Crystal record: Cu2MnInF7 (Imma)

The starting structure is that of Na2ZnAlF7 (Imma), with Zn replaced by Mn, Na replaced by Cu, and Al replaced by In.

VASP relaxed the atoms and the lattice in PBE+U, with PBE PAW potentials (F, Mn_pv, Cu, In_d), a 520 eV cutoff, Gaussian smearing of 0.05 eV, U = 3.9 eV on Mn d and 4×4×4 k-points along the computed cell's own vectors. r2SCAN was run once at that geometry, with no U, from the same starting spins. The spins are collinear and spin–orbit coupling is left out, so no moment has an orbital part. An atom's moment is the part within a sphere round it, so the atoms' moments needn't add up to the cell's. In a test, such moments on V to Ni lay typically 0.2 to 0.4 μB from measured ordered moments. In a test, a search of spin orders like the one below ended with antiparallel spins for three in four known antiferromagnets, and with parallel ones for seven in eight ferromagnets.

Computing times, on virtual CPUs of a shared Intel Xeon server
Method | k-points | Work | Runs | Total CPU time
PBE+U (VASP) | 4×4×4 | 1 cell of 22 atoms, relaxed | 5 | 4.7 h
r2SCAN (VASP) | 4×4×4 | 1 cell of 22 atoms, fixed geometry | 1 | 3.1 h
A total includes any relaxation, mostly from another method's geometry, and further runs for band edges, spin states, other properties or references, whose cells and meshes can differ.

A machine-learned potential finds that the relaxed structure, once disturbed, distorts and gains about 40 meV per atom or more. The PBE+U formation energy is against the pure elements, each relaxed by the same method but with no U on Mn. It includes the fitted corrections of Wang et al. (2021) that the Materials Project uses: −0.462 eV for each F and −1.668 eV for each Mn. In a test on known compounds, such values lay typically 0.05 eV per atom from measured enthalpies, and over 0.18 in one case of ten. It doesn't show whether the crystal is stable against other compounds.

Net spin moment of the 22-atom cell: PBE+U gives 0.00 μB, r2SCAN gives 0.00 μB
Formation energy: PBE+U gives −2.181 eV/atom
Volume: PBE+U gives 14.54 Å³ per atom

In PBE+U the state given has antiparallel spins that cancel, and a gap at the computed k-points. Its spins started with sizes of 5 μB on Mn. The crystal was first relaxed from a start with parallel spins, and one other pattern of signs was then tried at that geometry. That lay 7 meV per atom of Mn below the first state, so it was relaxed in its turn and is the one given. The first had parallel spins, with a net moment of 10.00 μB for this cell. So small a difference leaves the true order open. The relaxation kept the symmetry of the atoms and their starting spins. Any distortions of under 0.02 Å were then averaged out.

The crystal is orthorhombic (Imma). Its 22-atom cell in POSCAR format:
Cu2MnInF7
1.0
-3.9957 5.5194 3.6257
3.9957 -5.5194 3.6257
3.9957 5.5194 -3.6257
F Mn Cu In
14 2 4 2
Direct
0.8955 0.3271 0.1761
0.6936 0.7708 0.9228
0.349 0.2806 0.6761
0.6519 0.2292 0.4228
0.651 0.7194 0.3239
0.3481 0.7708 0.5772
0.8955 0.7194 0.5684
0.0718 0.8218 0.25
0.9282 0.1782 0.75
0.1045 0.6729 0.8239
0.651 0.3271 0.9316
0.1045 0.2806 0.4316
0.349 0.6729 0.0684
0.3064 0.2292 0.0772
0 0 0.5
0 0.5 0
0 0 0
0.5 0.5 0.5
0.5 0 0
0.5 0 0.5
0.5 0.5 0
0 0.5 0.5

Spin moments in μB, in the same order of atoms:
PBE+U: −0.01 0.00 0.01 0.00 0.01 0.00 0.01 0.00 0.00 −0.01 −0.01 0.01 −0.01 0.00 4.66 −4.66 0.00 0.00 0.00 0.00 0.00 0.00
r2SCAN: −0.02 0.00 0.02 0.00 0.02 0.00 0.02 0.00 0.00 −0.02 −0.02 0.02 −0.02 0.00 4.60 −4.60 0.00 0.00 0.00 0.00 0.00 0.00